Relaxed structures: TiTaC2

Films of TiTaC2 with (11-20) faces were cut to different thicknesses. Each has the bulk's composition, and bare surfaces. Indices refer to the conventional cell of the ordered crystal (R-3m). On the cubic axes of the simpler crystal in which Ti and Ta aren't told apart, (11-20) is of the type {110}. The in-plane lattice was held at the bulk's, and all atoms relaxed.

The (11-20) surface of TiTaC2 (R-3m), 4.6 Å film, relaxed in PBEsol (GPAW):
12
Lattice="5.3504 0.0005 0 -1.7941 5.0569 0 0 0 16.0945" pbc="T T F"
C 0.903 1.245 6.485
C 2.653 3.813 6.485
Ta 2.675 0 6.624
Ti -0.897 2.528 6.655
Ti 0 0 8.047
C 3.581 1.257 8.047
Ta 1.778 2.529 8.047
C -0.025 3.8 8.047
Ti -0.897 2.528 9.439
Ta 2.675 0 9.471
C 0.903 1.245 9.61
C 2.653 3.813 9.61

The (11-20) surface of TiTaC2 (R-3m), 6.2 Å film, relaxed in PBEsol (GPAW):
16
Lattice="5.3504 0.0005 0 -1.7941 5.0569 0 0 0 17.6418" pbc="T T F"
C 0.901 1.231 6.509
C 2.655 3.827 6.509
Ta 2.675 0 6.674
Ti -0.897 2.528 6.673
Ta 1.778 2.529 7.933
Ti 0 0 7.978
C 3.582 1.257 8.016
C -0.026 3.8 8.016
C 0.872 1.272 9.626
C 2.685 3.786 9.626
Ta 2.675 0 9.709
Ti -0.897 2.528 9.664
Ti 0 0 10.969
Ta 1.778 2.529 10.968
C 3.552 1.298 11.132
C 0.004 3.759 11.132

The (11-20) surface of TiTaC2 (R-3m), 7.7 Å film, relaxed in PBEsol (GPAW):
20
Lattice="5.3504 0.0005 0 -1.7941 5.0569 0 0 0 19.1891" pbc="T T F"
C 0.902 1.24 6.506
C 2.655 3.817 6.506
Ta 2.675 0 6.657
Ti -0.897 2.528 6.669
Ti 0 0 8.01
C 3.586 1.265 8.013
Ta 1.778 2.529 7.988
C -0.03 3.793 8.013
Ta 2.675 0 9.595
C 0.87 1.262 9.595
Ti -0.897 2.528 9.595
C 2.686 3.796 9.595
Ti 0 0 11.179
C 3.586 1.265 11.176
Ta 1.778 2.529 11.202
C -0.03 3.793 11.176
Ta 2.675 0 12.532
Ti -0.897 2.528 12.52
C 0.902 1.24 12.683
C 2.655 3.817 12.683

The (11-20) surface of TiTaC2 (R-3m), 9.3 Å film, relaxed in PBEsol (GPAW):
24
Lattice="5.3504 0.0005 0 -1.7941 5.0569 0 0 0 20.7364" pbc="T T F"
C 0.907 1.237 6.501
C 2.649 3.82 6.501
Ta 2.675 0 6.642
Ti -0.897 2.528 6.653
Ti 0 0 8.015
C 3.585 1.266 8.011
Ta 1.778 2.529 7.98
C -0.029 3.792 8.011
Ta 2.675 0 9.626
C 0.868 1.257 9.591
Ti -0.897 2.528 9.613
C 2.688 3.8 9.591
Ti 0 0 11.123
C 3.585 1.272 11.145
Ta 1.778 2.529 11.11
C -0.029 3.786 11.145
C 0.868 1.263 12.726
Ti -0.897 2.528 12.721
C 2.688 3.794 12.726
Ta 2.675 0 12.756
Ti 0 0 14.083
Ta 1.778 2.529 14.095
C 3.546 1.292 14.235
C 0.01 3.765 14.235
